Relaxed structures: Ru7Ni3

Biaxial strain was applied to Ru7Ni3 in the (100) plane. Positive strain is tensile. Indices refer to the conventional cell of the ordered crystal (Amm2). On the hexagonal axes of the simpler crystal in which Ni and Ru aren't told apart, (100) is of the type {0001}. The atoms and the rest of the lattice relaxed, so that the only stress is the imposed one.

Ru7Ni3 (Amm2), relaxed in r2SCAN (VASP):
{"group": "Amm2", "cell": {"a": 4.214, "b": 2.672, "c": 22.549}, "sites": [["Ni", "2a", 0, 0, 0.27], ["Ni", "2a", 0, 0, 0.8621], ["Ni", "2b", 0.5, 0, 0.3333], ["Ru", "2a", 0, 0, 0.0669], ["Ru", "2a", 0, 0, 0.4619], ["Ru", "2a", 0, 0, 0.6712], ["Ru", "2b", 0.5, 0, 0.136], ["Ru", "2b", 0.5, 0, 0.5313], ["Ru", "2b", 0.5, 0, 0.739], ["Ru", "2b", 0.5, 0, 0.9282]]}

Ru7Ni3 (Amm2), -1.6% biaxial strain in the (100) plane, relaxed in PBE (VASP):
{"group": "Amm2", "cell": {"a": 4.289, "b": 2.647, "c": 22.378}, "sites": [["Ni", "2a", 0, 0, 0.1375], ["Ni", "2a", 0, 0, 0.7299], ["Ni", "2b", 0.5, 0, 0.6667], ["Ru", "2a", 0, 0, 0.3288], ["Ru", "2a", 0, 0, 0.538], ["Ru", "2a", 0, 0, 0.9331], ["Ru", "2b", 0.5, 0, 0.0717], ["Ru", "2b", 0.5, 0, 0.2613], ["Ru", "2b", 0.5, 0, 0.4688], ["Ru", "2b", 0.5, 0, 0.8642]]}

Ru7Ni3 (Amm2), -1.6% biaxial strain in the (100) plane, relaxed in r2SCAN (VASP):
{"group": "Amm2", "cell": {"a": 4.256, "b": 2.63, "c": 22.187}, "sites": [["Ni", "2a", 0, 0, 0.2704], ["Ni", "2a", 0, 0, 0.862], ["Ni", "2b", 0.5, 0, 0.3333], ["Ru", "2a", 0, 0, 0.0669], ["Ru", "2a", 0, 0, 0.4616], ["Ru", "2a", 0, 0, 0.6715], ["Ru", "2b", 0.5, 0, 0.136], ["Ru", "2b", 0.5, 0, 0.5311], ["Ru", "2b", 0.5, 0, 0.7392], ["Ru", "2b", 0.5, 0, 0.928]]}

Ru7Ni3 (Amm2), -0.8% biaxial strain in the (100) plane, relaxed in PBE (VASP):
{"group": "Amm2", "cell": {"a": 4.269, "b": 2.669, "c": 22.56}, "sites": [["Ni", "2a", 0, 0, 0.2699], ["Ni", "2a", 0, 0, 0.8626], ["Ni", "2b", 0.5, 0, 0.3333], ["Ru", "2a", 0, 0, 0.0669], ["Ru", "2a", 0, 0, 0.4621], ["Ru", "2a", 0, 0, 0.671], ["Ru", "2b", 0.5, 0, 0.1358], ["Ru", "2b", 0.5, 0, 0.5313], ["Ru", "2b", 0.5, 0, 0.7386], ["Ru", "2b", 0.5, 0, 0.9285]]}

Ru7Ni3 (Amm2), -0.8% biaxial strain in the (100) plane, relaxed in r2SCAN (VASP):
{"group": "Amm2", "cell": {"a": 4.235, "b": 2.651, "c": 22.367}, "sites": [["Ni", "2a", 0, 0, 0.2702], ["Ni", "2a", 0, 0, 0.862], ["Ni", "2b", 0.5, 0, 0.3333], ["Ru", "2a", 0, 0, 0.0669], ["Ru", "2a", 0, 0, 0.4617], ["Ru", "2a", 0, 0, 0.6714], ["Ru", "2b", 0.5, 0, 0.136], ["Ru", "2b", 0.5, 0, 0.5312], ["Ru", "2b", 0.5, 0, 0.7391], ["Ru", "2b", 0.5, 0, 0.9281]]}

Ru7Ni3 (Amm2), +0.8% biaxial strain in the (100) plane, relaxed in PBE (VASP):
{"group": "Amm2", "cell": {"a": 4.229, "b": 2.712, "c": 22.924}, "sites": [["Ni", "2a", 0, 0, 0.2695], ["Ni", "2a", 0, 0, 0.8628], ["Ni", "2b", 0.5, 0, 0.3332], ["Ru", "2a", 0, 0, 0.0669], ["Ru", "2a", 0, 0, 0.4625], ["Ru", "2a", 0, 0, 0.6706], ["Ru", "2b", 0.5, 0, 0.1358], ["Ru", "2b", 0.5, 0, 0.5315], ["Ru", "2b", 0.5, 0, 0.7384], ["Ru", "2b", 0.5, 0, 0.9288]]}

Ru7Ni3 (Amm2), +0.8% biaxial strain in the (100) plane, relaxed in r2SCAN (VASP):
{"group": "Amm2", "cell": {"a": 4.194, "b": 2.694, "c": 22.728}, "sites": [["Ni", "2a", 0, 0, 0.2698], ["Ni", "2a", 0, 0, 0.8622], ["Ni", "2b", 0.5, 0, 0.3333], ["Ru", "2a", 0, 0, 0.067], ["Ru", "2a", 0, 0, 0.4621], ["Ru", "2a", 0, 0, 0.671], ["Ru", "2b", 0.5, 0, 0.136], ["Ru", "2b", 0.5, 0, 0.5314], ["Ru", "2b", 0.5, 0, 0.739], ["Ru", "2b", 0.5, 0, 0.9283]]}

Ru7Ni3 (Amm2), +1.6% biaxial strain in the (100) plane, relaxed in PBE (VASP):
{"group": "Amm2", "cell": {"a": 4.209, "b": 2.733, "c": 23.106}, "sites": [["Ni", "2a", 0, 0, 0.2692], ["Ni", "2a", 0, 0, 0.8629], ["Ni", "2b", 0.5, 0, 0.3332], ["Ru", "2a", 0, 0, 0.067], ["Ru", "2a", 0, 0, 0.4627], ["Ru", "2a", 0, 0, 0.6704], ["Ru", "2b", 0.5, 0, 0.1358], ["Ru", "2b", 0.5, 0, 0.5316], ["Ru", "2b", 0.5, 0, 0.7383], ["Ru", "2b", 0.5, 0, 0.9289]]}

Ru7Ni3 (Amm2), +1.6% biaxial strain in the (100) plane, relaxed in r2SCAN (VASP):
{"group": "Amm2", "cell": {"a": 4.173, "b": 2.715, "c": 22.909}, "sites": [["Ni", "2a", 0, 0, 0.1377], ["Ni", "2a", 0, 0, 0.7304], ["Ni", "2b", 0.5, 0, 0.6668], ["Ru", "2a", 0, 0, 0.3291], ["Ru", "2a", 0, 0, 0.5377], ["Ru", "2a", 0, 0, 0.933], ["Ru", "2b", 0.5, 0, 0.0716], ["Ru", "2b", 0.5, 0, 0.2611], ["Ru", "2b", 0.5, 0, 0.4686], ["Ru", "2b", 0.5, 0, 0.864]]}

Ru7Ni3 (Amm2), +1.6% biaxial strain in the (100) plane, other dimensions held, relaxed in PBE (VASP):
{"group": "Amm2", "cell": {"a": 4.249, "b": 2.733, "c": 23.106}, "sites": [["Ni", "2a", 0, 0, 0.2692], ["Ni", "2a", 0, 0, 0.8631], ["Ni", "2b", 0.5, 0, 0.3331], ["Ru", "2a", 0, 0, 0.0669], ["Ru", "2a", 0, 0, 0.4628], ["Ru", "2a", 0, 0, 0.6703], ["Ru", "2b", 0.5, 0, 0.1358], ["Ru", "2b", 0.5, 0, 0.5315], ["Ru", "2b", 0.5, 0, 0.738], ["Ru", "2b", 0.5, 0, 0.9291]]}

Ru7Ni3 (Amm2), +1.6% biaxial strain in the (100) plane, other dimensions held, relaxed in r2SCAN (VASP):
{"group": "Amm2", "cell": {"a": 4.214, "b": 2.715, "c": 22.909}, "sites": [["Ni", "2a", 0, 0, 0.1374], ["Ni", "2a", 0, 0, 0.7305], ["Ni", "2b", 0.5, 0, 0.6668], ["Ru", "2a", 0, 0, 0.3292], ["Ru", "2a", 0, 0, 0.5376], ["Ru", "2a", 0, 0, 0.933], ["Ru", "2b", 0.5, 0, 0.0714], ["Ru", "2b", 0.5, 0, 0.2614], ["Ru", "2b", 0.5, 0, 0.4686], ["Ru", "2b", 0.5, 0, 0.864]]}
